Relaxed structures: TiRh2

Films of TiRh2 were cut with (001), (010) or (100) faces. Each has the bulk's composition, and bare surfaces. The in-plane lattice was held at the bulk's, and all atoms relaxed.

TiRh2 (Pnma), relaxed in r2SCAN:
{"group": "Pnma", "cell": {"a": 5.28, "b": 4.133, "c": 7.828}, "sites": [["Rh", "4c", 0.0437, 0.25, 0.2179], ["Rh", "4c", 0.168, 0.25, 0.5627], ["Ti", "4c", 0.1866, 0.25, 0.8944]]}

TiRh2 (Pnma), relaxed in PBEsol:
{"group": "Pnma", "cell": {"a": 5.251, "b": 4.105, "c": 7.792}, "sites": [["Rh", "4c", 0.0454, 0.25, 0.2193], ["Rh", "4c", 0.1693, 0.25, 0.5626], ["Ti", "4c", 0.187, 0.25, 0.8937]]}

The (001) surface of TiRh2 (Pnma), 15.6 Å film, relaxed in r2SCAN:
24
Lattice="5.2802 0 0 0 4.1336 0 0 0 27.608" pbc="T T F"
Rh 0.926 1.033 6.712
Ti 3.655 1.033 6.93
Rh 2.414 3.1 7.662
Rh 5.018 3.1 8.111
Ti 0.994 1.033 9.067
Rh 3.556 1.033 9.389
Rh 1.756 3.1 10.399
Ti 4.313 3.1 10.706
Rh 0.225 1.033 11.612
Rh 2.869 1.033 12.094
Ti 1.647 3.1 12.972
Rh 4.383 3.1 13.304
Rh 0.897 1.033 14.304
Ti 3.633 1.033 14.636
Rh 2.411 3.1 15.514
Rh 5.056 3.1 15.996
Ti 0.967 1.033 16.902
Rh 3.524 1.033 17.21
Rh 1.724 3.1 18.219
Ti 4.286 3.1 18.541
Rh 0.262 1.033 19.497
Rh 2.866 1.033 19.946
Ti 1.625 3.1 20.678
Rh 4.354 3.1 20.896

The (001) surface of TiRh2 (Pnma), 15.6 Å film, relaxed in PBEsol:
24
Lattice="5.2508 0 0 0 4.1053 0 0 0 27.608" pbc="T T F"
Rh 0.92 1.026 6.735
Ti 3.623 1.026 6.945
Rh 2.379 3.079 7.706
Rh 4.975 3.079 8.125
Ti 0.986 1.026 9.084
Rh 3.534 1.026 9.406
Rh 1.74 3.079 10.418
Ti 4.286 3.079 10.72
Rh 0.231 1.026 11.633
Rh 2.861 1.026 12.091
Ti 1.635 3.079 12.972
Rh 4.352 3.079 13.305
Rh 0.899 1.026 14.303
Ti 3.615 1.026 14.636
Rh 2.39 3.079 15.517
Rh 5.02 3.079 15.975
Ti 0.965 1.026 16.888
Rh 3.511 1.026 17.19
Rh 1.717 3.079 18.202
Ti 4.265 3.079 18.524
Rh 0.276 1.026 19.483
Rh 2.872 1.026 19.902
Ti 1.628 3.079 20.663
Rh 4.331 3.079 20.873

The (010) surface of TiRh2 (Pnma), 8.2 Å film, relaxed in r2SCAN:
24
Lattice="7.8279 0 0 0 5.2802 0 0 0 19.1578" pbc="T T F"
Rh 1.649 0.223 6.54
Ti 7.071 1.035 6.531
Rh 2.265 2.863 6.54
Ti 4.671 3.675 6.531
Rh 4.406 0.924 6.558
Rh 7.336 3.564 6.558
Ti 3.025 1.642 8.509
Rh 5.641 2.448 8.493
Ti 0.889 4.282 8.509
Rh 6.101 5.088 8.493
Rh 0.465 1.696 8.622
Rh 3.449 4.336 8.622
Rh 4.379 0.944 10.536
Rh 7.363 3.584 10.536
Ti 6.939 0.998 10.649
Ti 4.803 3.638 10.649
Rh 1.727 0.192 10.664
Rh 2.187 2.832 10.664
Ti 3.157 1.605 12.627
Rh 0.492 1.716 12.6
Rh 5.562 2.417 12.618
Ti 0.757 4.245 12.627
Rh 3.422 4.356 12.6
Rh 6.179 5.058 12.618

The (010) surface of TiRh2 (Pnma), 8.2 Å film, relaxed in PBEsol:
24
Lattice="7.7918 0 0 0 5.2508 0 0 0 19.1578" pbc="T T F"
Ti 7.038 1.035 6.53
Ti 4.65 3.66 6.53
Rh 1.668 0.216 6.572
Rh 4.377 0.943 6.585
Rh 2.228 2.841 6.572
Rh 7.311 3.568 6.585
Ti 3.01 1.622 8.527
Rh 5.629 2.437 8.492
Ti 0.886 4.248 8.527
Rh 6.059 5.062 8.492
Rh 0.463 1.677 8.62
Rh 3.433 4.302 8.62
Rh 4.359 0.949 10.538
Rh 7.329 3.574 10.538
Ti 6.905 1.003 10.63
Ti 4.782 3.628 10.63
Rh 1.733 0.189 10.666
Rh 2.163 2.814 10.666
Ti 3.142 1.591 12.628
Rh 0.481 1.682 12.573
Rh 5.564 2.41 12.586
Ti 0.754 4.216 12.628
Rh 3.415 4.308 12.573
Rh 6.124 5.035 12.586

The (100) surface of TiRh2 (Pnma), 10.5 Å film, relaxed in r2SCAN:
24
Lattice="4.1336 0 0 0 7.8279 0 0 0 23.0252" pbc="T T F"
Rh 1.033 2.32 6.613
Rh 1.033 7.373 7.163
Ti 1.033 4.658 7.297
Ti 3.1 0.754 7.901
Rh 3.1 3.405 8.078
Rh 3.1 6.043 8.564
Rh 1.033 1.706 9.137
Rh 1.033 4.41 9.721
Ti 1.033 7.017 9.774
Rh 3.1 0.49 10.644
Ti 3.1 3.068 10.573
Rh 3.1 5.616 11.253
Rh 1.033 2.212 11.772
Rh 1.033 7.338 12.381
Ti 1.033 4.76 12.452
Ti 3.1 0.811 13.251
Rh 3.1 3.418 13.304
Rh 3.1 6.122 13.889
Rh 1.033 1.784 14.461
Rh 1.033 4.423 14.947
Ti 1.033 7.074 15.124
Ti 3.1 3.17 15.728
Rh 3.1 0.455 15.862
Rh 3.1 5.508 16.412

The (100) surface of TiRh2 (Pnma), 10.5 Å film, relaxed in PBEsol:
24
Lattice="4.1053 0 0 0 7.7918 0 0 0 23.0252" pbc="T T F"
Rh 1.026 2.261 6.661
Rh 1.026 7.328 7.202
Ti 1.026 4.649 7.312
Ti 3.079 0.764 7.906
Rh 3.079 3.385 8.097
Rh 3.079 5.998 8.563
Rh 1.026 1.706 9.17
Rh 1.026 4.387 9.734
Ti 1.026 6.979 9.784
Ti 3.079 3.054 10.583
Rh 3.079 0.489 10.65
Rh 3.079 5.604 11.238
Rh 1.026 2.188 11.787
Ti 1.026 4.738 12.443
Rh 1.026 7.302 12.375
Ti 3.079 0.812 13.241
Rh 3.079 3.405 13.291
Rh 3.079 6.086 13.855
Rh 1.026 1.794 14.462
Rh 1.026 4.407 14.928
Ti 1.026 7.028 15.119
Ti 3.079 3.143 15.713
Rh 3.079 0.464 15.823
Rh 3.079 5.531 16.364
